Relaxed structures: HfSnSe2Te2

Sheets with different numbers of (100) layers were taken from layered HfSnSe2Te2, stacked as in the bulk. Indices refer to the conventional cell of the ordered crystal (Pm). On the hexagonal axes of the simpler crystal in which Sn and Hf aren't told apart, (100) is of the type {0001}. Each sheet stands free in vacuum, and its atoms and in-plane lattice relaxed.

A sheet of HfSnSe2Te2 (Pm), 2 layers, relaxed in PBE+D3(BJ) (GPAW):
12
Lattice="6.9634 0 0 0 3.797 0 0 0 22.8301" pbc="T T F"
Se 2.304 0 6.543
Se 5.742 1.898 6.457
Hf 6.946 0 7.794
Sn 3.397 1.898 8.216
Te 0.975 1.898 9.838
Te 4.885 0 9.878
Se 2.393 0 12.998
Se 5.841 1.898 12.962
Hf 0.1 0 14.282
Sn 3.491 1.898 14.689
Te 1.069 1.898 16.32
Te 4.998 0 16.362
